TiSn4S5Se5 (Cm)

The starting structure is that of SnSe2 (P-3m1), with 1/2 of the Se replaced by S and 1/5 of the Sn replaced by Ti in one ordered arrangement.

Method
The geometry is from r2SCAN+D3(BJ) (our DFT code, 500 eV cutoff) under symmetry constraints. Single-point runs followed with the hybrid HSE06+D3(BJ) (our DFT code). Values from rVV10 (our DFT code) follow a separate relaxation.

Computing times, on virtual CPUs of a shared AMD EPYC server
Method | k-points | One run
r2SCAN+D3(BJ) (our DFT code) | 7×5×7 | 3.7 min on 2 CPUs
r2SCAN+D3(BJ) (VASP) | 7×5×7 | not given
rVV10 (our DFT code) | 7×5×7 | 2.9 min on 2 CPUs
r2SCAN+rVV10 (our DFT code) | 7×5×7 | 98 s on 2 CPUs
HSE06+D3(BJ) (our DFT code) | 4×3×4 | 94 s on 4 CPUs
HSE03 (our DFT code) | 4×3×4 | 85 s on 4 CPUs
One run is the wall time to compute the 15-atom cell from scratch, at fixed geometry with those k-points, plus any analysis of its bands, orbitals and charges, which differs between methods. Semilocal runs correct the energies, forces and stresses of HSE06+D3(BJ) (our DFT code) and HSE03 (our DFT code) for a coarse k-mesh, and a single run's time leaves them out.

The formation energy's elemental references include the S8 molecule. The HSE06+D3(BJ) k-mesh is coarse, which can put its gap about 0.05 eV off.

Properties
Method | Band gap (eV) | Formation energy (eV/atom) | Volume per atom (Å³) | Bulk modulus (GPa)
r2SCAN+D3(BJ) | 0.47 | −0.670 | 24.08 | n/a
HSE06+D3(BJ) | 0.93 | n/a | n/a | n/a
rVV10 | 0.13 | −0.540 | 24.81 | 34

In r2SCAN+D3(BJ) the gap is indirect; the valence edge is mainly Se p and S p; the conduction edge is mainly Ti d and Sn s. The machine-learned potential PET-OMAD-S+D3(BJ) disagrees on the volume per atom, giving 21.60 Å³.

Stability
At 0 K, the machine-learned potential PET-OMAD-S+D3(BJ) finds no imaginary vibration in a supercell of 60 atoms.

Structure
The crystal is monoclinic (Cm). Its primitive cell in POSCAR format:
TiSn4S5Se5
1.0
0 3.7019 0
0.0246 0 6.0737
16.0671 -1.851 0.0642
S Ti Se Sn
5 1 5 4
Direct
0.3326 0.7671 0.6652
0.2629 0.2403 0.5258
0.6685 0.2288 0.337
0.0691 0.2268 0.1381
0.5343 0.7512 0.0686
0.2007 0.0333 0.4015
0.4684 0.2604 0.9368
0.9326 0.7426 0.8652
0.8632 0.2693 0.7264
0.73 0.7581 0.46
0.1386 0.7416 0.2771
0.002 0.9927 0.004
0.3987 0.0092 0.7974
0.7973 0.9952 0.5946
0.6011 0.9834 0.2023